Magnetic moments of Ag4MnO3 (Ama2)

The starting structure is that of Na4FeO3 (Cc), with Fe replaced by Mn, and Na replaced by Ag.

Method
VASP relaxed the atoms and the lattice in PBE+U, with PBE PAW potentials (O, Mn_pv, Ag), a 520 eV cutoff, Gaussian smearing of 0.05 eV, U = 3.9 eV on Mn d and 4×4×3 k-points along the computed cell's own vectors. r2SCAN was run once at that geometry, with no U, from the same starting spins. The spins are collinear and spin–orbit coupling is left out, so no moment has an orbital part. An atom's moment is the part within a sphere round it, so the atoms' moments needn't add up to the cell's. In a test, such moments on V to Ni lay typically 0.2 to 0.4 μB from measured ordered moments. In a test, a search of spin orders like the one below ended with antiparallel spins for three in four known antiferromagnets, and with parallel ones for seven in eight ferromagnets.

Computing times, on virtual CPUs of a shared Intel Xeon server
Method | k-points | Work | Runs | Total CPU time
PBE+U (VASP) | 4×4×3 | 1 cell of 16 atoms, relaxed | 7 | 75 min
r2SCAN (VASP) | 4×4×3 | 1 cell of 16 atoms, fixed geometry | 1 | 35 min
A total includes any relaxation, mostly from another method's geometry, and further runs for band edges, spin states, other properties or references, whose cells and meshes can differ.

The atoms moved far, or the cell changed much in shape, as it relaxed. So its bonds may not be those of the starting structure. In a metal, r2SCAN tends to overstate moments. The PBE+U formation energy is against the pure elements, each relaxed by the same method but with no U on Mn. It includes the fitted corrections of Wang et al. (2021) that the Materials Project uses: −0.687 eV for each O and −1.668 eV for each Mn. In a test on known compounds, such values lay typically 0.05 eV per atom from measured enthalpies, and over 0.18 in one case of ten. It doesn't show whether the crystal is stable against other compounds.

Results
Property | Method and value
Net spin moment of the 16-atom cell | PBE+U gives 0.00 μB, r2SCAN gives 0.00 μB
Formation energy | PBE+U gives −0.635 eV/atom
Volume | PBE+U gives 15.84 Å³ per atom

In PBE+U the state given has antiparallel spins that cancel, and no gap or one of under 0.1 eV. Its spins started with sizes of 5 μB on Mn. The crystal was first relaxed from a start with parallel spins, and one other pattern of signs was then tried at that geometry. That lay 9 meV per atom of Mn below the first state, so it was relaxed in its turn and is the one given. The first had parallel spins, with a net moment of 9.96 μB for this cell. So small a difference leaves the true order open. The relaxation kept the symmetry of the atoms and their starting spins. Any distortions of under 0.02 Å were then averaged out. The crystal started in the space group Cc and ended in Ama2. That change may belong to this one state at 0 K, and need not be seen in a sample.

Structure
The crystal is orthorhombic (Ama2). Its 16-atom cell in fractional coordinates:
a, b, c = 6.128, 6.128, 7.918 Å; α, β, γ = 90°, 90°, 58.48°
O 0.8528 0.0508 0.8689
O 0.3588 0.3588 0.6189
O 0.3588 0.3588 0.1189
O 0.0508 0.8528 0.3689
O 0.6104 0.639 0.3689
O 0.639 0.6104 0.8689
Mn 0.4945 0.3715 0.8689
Mn 0.3715 0.4945 0.3689
Ag 0.2746 0.9769 0.8689
Ag 0.9516 0.9516 0.1189
Ag 0.9769 0.2746 0.3689
Ag 0.9655 0.4794 0.6951
Ag 0.4794 0.9655 0.1951
Ag 0.9655 0.4794 0.0428
Ag 0.9516 0.9516 0.6189
Ag 0.4794 0.9655 0.5428

Spin moments in μB, in the same order of atoms:
PBE+U: −0.02 0.00 0.00 0.02 0.01 −0.01 4.51 −4.51 0.01 0.00 −0.01 0.00 0.00 0.00 0.00 0.00
r2SCAN: 0.00 0.00 0.00 0.00 0.00 0.00 4.35 −4.35 0.01 0.00 −0.01 0.01 −0.01 0.01 0.00 −0.01